Relaxed structures: RuO2

In RuO2, one Ru atom in 16 was replaced by Ni or Au. All runs used one cell of 48 atoms, in which the atoms and the lattice relaxed.

RuO2 (Pa-3), relaxed in HSEsol:
{"group": "Pa-3", "cell": {"a": 4.769}, "sites": [["O", "8c", 0.1476, 0.1476, 0.1476], ["Ru", "4b", 0, 0, 0.5]]}

Ni substituting for Ru in RuO2 (Pa-3), 1 in 16, relaxed in r2SCAN:
{"group": "R-3", "cell": {"a": 13.674, "c": 8.334}, "sites": [["Ni", "3a", 0, 0, 0], ["O", "6c", 0, 0, 0.3505], ["O", "18f", 0, 0.4999, 0.6488], ["O", "18f", 0.0152, 0.3822, 0.8846], ["O", "18f", 0.0164, 0.8819, 0.8837], ["O", "18f", 0.0343, 0.818, 0.2163], ["O", "18f", 0.0503, 0.2003, 0.4512], ["Ru", "9e", 0, 0.5, 0], ["Ru", "18f", 0.0004, 0.751, 0.0002], ["Ru", "18f", 0.0827, 0.9171, 0.6687]]}

Ni substituting for Ru in RuO2 (Pa-3), 1 in 16, relaxed in PBEsol:
{"group": "R-3", "cell": {"a": 13.619, "c": 8.298}, "sites": [["Ni", "3a", 0, 0, 0], ["O", "6c", 0, 0, 0.3506], ["O", "18f", 0.0001, 0.5002, 0.3513], ["O", "18f", 0.0149, 0.3821, 0.8844], ["O", "18f", 0.0163, 0.8813, 0.8834], ["O", "18f", 0.0343, 0.8182, 0.2161], ["O", "18f", 0.0502, 0.2004, 0.4511], ["Ru", "9e", 0, 0.5, 0], ["Ru", "18f", 0.0004, 0.7509, 0], ["Ru", "18f", 0.0827, 0.9171, 0.6687]]}

Ni substituting for Ru in RuO2 (Pa-3), 1 in 16, relaxed in HSE06:
{"group": "R-3", "cell": {"a": 13.57, "c": 8.277}, "sites": [["Ni", "3a", 0, 0, 0], ["O", "6c", 0, 0, 0.3521], ["O", "18f", 0.0002, 0.5003, 0.6479], ["O", "18f", 0.0146, 0.3817, 0.8842], ["O", "18f", 0.0158, 0.8824, 0.884], ["O", "18f", 0.0348, 0.8186, 0.2164], ["O", "18f", 0.0499, 0.2006, 0.4521], ["Ru", "9e", 0, 0.5, 0], ["Ru", "18f", 0.0002, 0.7507, 0.0005], ["Ru", "18f", 0.0827, 0.1658, 0.6682]]}

Au substituting for Ru in RuO2 (Pa-3), 1 in 16, relaxed in r2SCAN:
{"group": "R-3", "cell": {"a": 13.766, "c": 8.366}, "sites": [["Au", "3a", 0, 0, 0], ["O", "6c", 0, 0, 0.349], ["O", "18f", 0.0007, 0.5007, 0.3492], ["O", "18f", 0.0134, 0.3817, 0.8841], ["O", "18f", 0.0176, 0.8751, 0.8784], ["O", "18f", 0.0336, 0.8172, 0.2168], ["O", "18f", 0.0499, 0.2002, 0.4504], ["Ru", "9e", 0, 0.5, 0], ["Ru", "18f", 0.0003, 0.7485, 0.0012], ["Ru", "18f", 0.0833, 0.1668, 0.666]]}

Au substituting for Ru in RuO2 (Pa-3), 1 in 16, relaxed in PBEsol:
{"group": "R-3", "cell": {"a": 13.706, "c": 8.332}, "sites": [["Au", "3a", 0, 0, 0], ["O", "6c", 0, 0, 0.3492], ["O", "18f", 0.0007, 0.5007, 0.3494], ["O", "18f", 0.0133, 0.3817, 0.8838], ["O", "18f", 0.0174, 0.8748, 0.8778], ["O", "18f", 0.0337, 0.8173, 0.2168], ["O", "18f", 0.0498, 0.2003, 0.4502], ["Ru", "9e", 0, 0.5, 0], ["Ru", "18f", 0.0003, 0.7485, 0.001], ["Ru", "18f", 0.0833, 0.1668, 0.666]]}

Au substituting for Ru in RuO2 (Pa-3), 1 in 16, relaxed in HSE06:
{"group": "R-3", "cell": {"a": 13.643, "c": 8.317}, "sites": [["Au", "3a", 0, 0, 0], ["O", "6c", 0, 0, 0.351], ["O", "18f", 0.0003, 0.5, 0.3501], ["O", "18f", 0.0137, 0.3815, 0.8835], ["O", "18f", 0.0169, 0.8772, 0.8801], ["O", "18f", 0.0341, 0.8176, 0.2175], ["O", "18f", 0.0494, 0.2005, 0.4512], ["Ru", "9e", 0, 0.5, 0], ["Ru", "18f", 0.0001, 0.2517, 0.998], ["Ru", "18f", 0.0828, 0.1669, 0.6652]]}

Au substituting for Ru in RuO2 (Pa-3), 1 in 16, relaxed in HSEsol:
{"group": "R-3", "cell": {"a": 13.544, "c": 8.258}, "sites": [["Au", "3a", 0, 0, 0], ["O", "6c", 0, 0, 0.3515], ["O", "18f", 0.0002, 0.4999, 0.3505], ["O", "18f", 0.0135, 0.3816, 0.8831], ["O", "18f", 0.0165, 0.8773, 0.8801], ["O", "18f", 0.0341, 0.8178, 0.2174], ["O", "18f", 0.0492, 0.2006, 0.4512], ["Ru", "9e", 0, 0.5, 0], ["Ru", "18f", 0.0001, 0.2517, 0.998], ["Ru", "18f", 0.0828, 0.1669, 0.6652]]}
